Relaxed structures: Sc4SiAsS2

In Sc4SiAsS2, one Si atom in 4 was replaced by Al or Zn. All runs used one cell of 32 atoms, in which the atoms and the lattice relaxed.

Sc4SiAsS2 (P2/m), relaxed in r2SCAN+SOC:
{"group": "P2/m", "cell": {"a": 6.559, "b": 3.776, "c": 6.582, "beta": 109.35}, "sites": [["As", "1e", 0.5, 0.5, 0], ["S", "1f", 0, 0.5, 0.5], ["S", "1g", 0.5, 0, 0.5], ["Sc", "2m", 0.2466, 0, 0.7528], ["Sc", "2n", 0.2464, 0.5, 0.2479], ["Si", "1a", 0, 0, 0]]}

Al substituting for Si in Sc4SiAsS2 (P2/m), 1 in 4, relaxed in r2SCAN:
{"group": "C2/m", "cell": {"a": 13.134, "b": 15.043, "c": 7.639, "beta": 125.1}, "sites": [["Al", "2a", 0, 0, 0], ["As", "8j", 0.2493, 0.1246, 0.9997], ["S", "2c", 0, 0, 0.5], ["S", "2d", 0, 0.5, 0.5], ["S", "4h", 0, 0.251, 0.5], ["S", "8j", 0.2486, 0.3746, 0.4973], ["Sc", "4i", 0.2452, 0.5, 0.7421], ["Sc", "4i", 0.246, 0.5, 0.2459], ["Sc", "8j", 0, 0.3743, 0.7546], ["Sc", "8j", 0.0022, 0.1271, 0.2591], ["Sc", "8j", 0.2458, 0.2501, 0.2453], ["Si", "2b", 0, 0.5, 0], ["Si", "4g", 0, 0.2476, 0]]}

Al substituting for Si in Sc4SiAsS2 (P2/m), 1 in 4, relaxed in PBEsol:
{"group": "C2/m", "cell": {"a": 12.962, "b": 14.777, "c": 7.566, "beta": 125.1}, "sites": [["Al", "2a", 0, 0, 0], ["As", "8j", 0.2486, 0.1243, 0.9995], ["S", "2c", 0, 0, 0.5], ["S", "2d", 0, 0.5, 0.5], ["S", "4h", 0, 0.2516, 0.5], ["S", "8j", 0.2486, 0.3746, 0.4974], ["Sc", "4i", 0.2419, 0.5, 0.736], ["Sc", "4i", 0.248, 0.5, 0.2499], ["Sc", "8j", 0.0004, 0.3746, 0.2493], ["Sc", "8j", 0.0036, 0.128, 0.2649], ["Sc", "8j", 0.2478, 0.2502, 0.2493], ["Si", "2b", 0, 0.5, 0], ["Si", "4g", 0, 0.247, 0]]}

Al substituting for Si in Sc4SiAsS2 (P2/m), 1 in 4, relaxed in r2SCAN+SOC:
{"group": "C2/m", "cell": {"a": 13.141, "b": 15.036, "c": 7.642, "beta": 125.12}, "sites": [["Al", "2a", 0, 0, 0], ["As", "8j", 0.2494, 0.1246, 0.9997], ["S", "2c", 0, 0, 0.5], ["S", "2d", 0, 0.5, 0.5], ["S", "4h", 0, 0.2509, 0.5], ["S", "8j", 0.2486, 0.3746, 0.4972], ["Sc", "4i", 0.2453, 0.5, 0.7423], ["Sc", "4i", 0.246, 0.5, 0.2459], ["Sc", "8j", 0.0001, 0.3743, 0.7546], ["Sc", "8j", 0.0022, 0.1271, 0.2591], ["Sc", "8j", 0.2457, 0.2501, 0.2452], ["Si", "2b", 0, 0.5, 0], ["Si", "4g", 0, 0.2475, 0]]}

Zn substituting for Si in Sc4SiAsS2 (P2/m), 1 in 4, relaxed in r2SCAN:
{"group": "C2/m", "cell": {"a": 13.087, "b": 14.988, "c": 7.63, "beta": 124.99}, "sites": [["As", "8j", 0.2487, 0.1243, 0.9999], ["S", "2c", 0, 0, 0.5], ["S", "2d", 0, 0.5, 0.5], ["S", "4h", 0, 0.2496, 0.5], ["S", "8j", 0.2487, 0.3747, 0.4974], ["Sc", "4i", 0.2458, 0.5, 0.741], ["Sc", "4i", 0.2466, 0.5, 0.2459], ["Sc", "8j", 0.0002, 0.3744, 0.7537], ["Sc", "8j", 0.0029, 0.1267, 0.2586], ["Sc", "8j", 0.2458, 0.2501, 0.2457], ["Si", "2b", 0, 0.5, 0], ["Si", "4g", 0, 0.2474, 0], ["Zn", "2a", 0, 0, 0]]}

Zn substituting for Si in Sc4SiAsS2 (P2/m), 1 in 4, relaxed in PBEsol:
{"group": "C2/m", "cell": {"a": 12.908, "b": 14.777, "c": 7.538, "beta": 124.97}, "sites": [["As", "8j", 0.2482, 0.1241, 0.9998], ["S", "2c", 0, 0, 0.5], ["S", "2d", 0, 0.5, 0.5], ["S", "4h", 0, 0.2504, 0.5], ["S", "8j", 0.249, 0.3748, 0.4979], ["Sc", "4i", 0.242, 0.5, 0.7352], ["Sc", "4i", 0.2487, 0.5, 0.2502], ["Sc", "8j", 0.0007, 0.3748, 0.2503], ["Sc", "8j", 0.0038, 0.1281, 0.2636], ["Sc", "8j", 0.2477, 0.25, 0.2497], ["Si", "2b", 0, 0.5, 0], ["Si", "4g", 0, 0.2476, 0], ["Zn", "2a", 0, 0, 0]]}

Zn substituting for Si in Sc4SiAsS2 (P2/m), 1 in 4, relaxed in r2SCAN+SOC:
{"group": "C2/m", "cell": {"a": 13.094, "b": 14.982, "c": 7.63, "beta": 125.03}, "sites": [["As", "8j", 0.2489, 0.1244, 0], ["S", "2c", 0, 0, 0.5], ["S", "2d", 0, 0.5, 0.5], ["S", "4h", 0, 0.2495, 0.5], ["S", "8j", 0.2488, 0.3747, 0.4975], ["Sc", "4i", 0.2458, 0.5, 0.7412], ["Sc", "4i", 0.2465, 0.5, 0.2459], ["Sc", "8j", 0.0002, 0.3744, 0.7535], ["Sc", "8j", 0.0027, 0.1266, 0.2583], ["Sc", "8j", 0.2458, 0.2501, 0.2457], ["Si", "2b", 0, 0.5, 0], ["Si", "4g", 0, 0.2473, 0], ["Zn", "2a", 0, 0, 0]]}
